Crystal record: Ca3Cu2Ga9 (Immm)

The starting structure is a calculated one from the Alexandria database (agm003359039).

We optimised the atoms and lattice with plane-wave r2SCAN in our DFT code, keeping the symmetry. For comparison we relaxed it with PBEsol (our DFT code), the machine-learned potential SevenNet-l3i5 and the hybrid HISS (our DFT code).

Computing times, on virtual CPUs of a shared AMD EPYC server
Method | k-points | One run
r2SCAN (our DFT code) | 8×8×8 | 2 min on 2 CPUs
PBEsol (our DFT code) | 8×8×8 | 85 s on 2 CPUs
TM (VASP) | 8×8×8 | not given
r2SCAN+SOC (our DFT code) | 8×8×8 | 86 s on 8 CPUs
HISS (our DFT code) | 8×8×8 | 75 s on 16 CPUs
HSE06 (our DFT code) | 8×8×8 | 75 s on 16 CPUs
SevenNet-l3i5 | n/a | under 1 s on 1 CPU
One run is the wall time to compute the 14-atom cell from scratch, at fixed geometry with those k-points, plus any analysis of its bands, orbitals and charges, which differs between methods.

HISS tends to make a metal's bands too wide and its moments too large, so a GGA is often nearer to measurement. HISS is a doubly range-separated hybrid on PBE, with exact exchange only at middle range. The density of states is a broadened average over interpolated bands, and can be 20% or more from the value at the Fermi level itself.

Method | Formation energy (eV/atom) | Bulk modulus (GPa) | Density of states within 0.4 eV of E_F (states/eV per atom) | Shear modulus (GPa)
r2SCAN | −0.428 | n/a | 0.24 | n/a
PBEsol | −0.418 | 65 | 0.27 | 37
SevenNet-l3i5 | −0.390 | 52 | n/a | 18
HISS | n/a | n/a | 0.18 | n/a

At 0 K, PBEsol finds no imaginary vibration at the zone centre, though SevenNet-l3i5 finds it unstable, with imaginary vibration in a supercell of 28 atoms (down to 29i cm⁻¹).

The crystal is orthorhombic (Immm). Its primitive cell in extended XYZ format, in Å:
14
Lattice="4.2609 0 0 -2.1305 4.7691 6.2436 2.1305 -4.7691 6.2436" pbc="T T T"
Ca 0 0 0
Ca 0 0 3.791
Ca 0 0 8.696
Cu 0 1.849 6.244
Cu 4.261 -1.849 6.244
Ga 2.13 0 6.244
Ga 2.13 -2.08 7.968
Ga 2.13 2.08 4.519
Ga 2.13 2.08 7.968
Ga 2.13 -2.08 4.519
Ga 2.13 -1.287 10.546
Ga 2.13 1.287 1.941
Ga 2.13 1.287 10.546
Ga 2.13 -1.287 1.941